Crystal record: Fe2Co2PtNi3 (Pmm2)

The starting structure is that of Ni3Fe (Pm-3m), with 1/3 of the Ni replaced by Co and 1/6 of the Ni replaced by Pt in one ordered arrangement.

Method
The geometry is from PBE (Quantum ESPRESSO, 70 Ry cutoff) under symmetry constraints. Values from the machine-learned potential SevenNet-0 follow a separate relaxation.

Computing times, on virtual CPUs of a shared server
Method | k-points | One run
PBE (Quantum ESPRESSO) | 10×10×5 | 8.4 min on 16 CPUs
SevenNet-0 | n/a | under 1 s on 1 CPU
One run is the wall time to compute the 8-atom cell from scratch, at fixed geometry with those k-points, plus any analysis of its bands, orbitals and charges, which differs between methods.

The density of states is a broadened average over interpolated bands, and can be 20% or more from the value at the Fermi level itself. The spins were started parallel, and another order may lie lower.

Structure
The crystal is orthorhombic (Pmm2). Its primitive cell in POSCAR format:
Fe2Co2PtNi3
1.0
3.6297 0 0
0 0 -3.6321
0 7.1806 0
Fe Co Ni Pt
2 2 3 1
Direct
0 0 0.9982
0 0 0.5037
0.5 0.5 0.9982
0.5 0 0.7626
0 0.5 0.2395
0.5 0 0.2397
0 0.5 0.7577
0.5 0.5 0.5005

Properties
Formation energy (eV/atom): PBE gives −0.106, SevenNet-0 gives −0.018
Spin moment per atom (μB): PBE gives 1.42
Volume per atom (Å³): PBE gives 11.83, SevenNet-0 gives 11.67
Bulk modulus (GPa): SevenNet-0 gives 182
Density of states at E_F (states/eV per atom): PBE gives 0.74

It has no band gap in PBE, and the states at the Fermi level are mainly Co d and Ni d.

Stability
At 0 K, SevenNet-0 finds no imaginary vibration in a supercell of 32 atoms.